HfFeSi2 (Immm)

The starting structure is Materials Project mp-28378.

Method
VASP relaxed the atoms and the lattice in PBE, with PBE PAW potentials (Si, Fe_pv, Hf_pv), a 520 eV cutoff, Gaussian smearing of 0.1 eV and 5×5×5 k-points along the computed cell's own vectors. The spins are collinear and spin–orbit coupling is left out, so no moment has an orbital part. An atom's moment is the part within a sphere round it, so the atoms' moments needn't add up to the cell's.

Computing times, on virtual CPUs of a shared Intel Xeon server
Method | k-points | Work | Runs | Total CPU time
PBE (VASP) | 5×5×5 | 1 cell of 24 atoms, relaxed | 4 | 6.1 h
A total includes any relaxation, mostly from another method's geometry, and further runs for band edges, spin states, other properties or references, whose cells and meshes can differ.

The PBE formation energy is against the pure elements, each relaxed by the same method, and has no fitted corrections. In a test on known compounds, such values lay typically 0.05 eV per atom from measured enthalpies, and over 0.18 in one case of ten. It doesn't show whether the crystal is stable against other compounds.

Results
Property | Method and value
Net spin moment of the 24-atom cell | PBE gives 0.00 μB
Formation energy | PBE gives −0.685 eV/atom
Volume | PBE gives 13.98 Å³ per atom

In PBE the state given has no atom with a moment of 0.1 μB or more, and no gap or one of under 0.1 eV. Its spins started with sizes of 3 μB on Fe. The crystal was first relaxed from a start with parallel spins, and two other patterns of signs were then tried at that geometry. Both ended with much the same moments as the first. An order that wasn't tried may lie lower. The relaxation kept the symmetry of the atoms and their starting spins. Any distortions of under 0.02 Å were then averaged out.

Structure
The crystal is orthorhombic, Immm (No. 71), with a = 5.143 Å, b = 7.702 Å, c = 16.946 Å. These and the sites are of the conventional cell, and the computed one has 24 atoms.

Element | Site | Position | Spin moment in PBE (μB)
Si | 8l | 0, 0.1515, 0.1395 | 0.00
Si | 4j | 1/2, 0, 0.2021 | 0.00
Si | 4e | 0.2585, 0, 0 | 0.00
Si | 4f | 0.2458, 0, 1/2 | 0.00
Si | 4i | 0, 0, 0.2854 | 0.00
Fe | 4g | 0, 0.2452, 0 | 0.00
Fe | 8k | 1/4, 1/4, 1/4 | 0.00
Hf | 8l | 0, 0.2381, 0.4042 | 0.00
Hf | 4j | 0, 1/2, 0.1418 | 0.00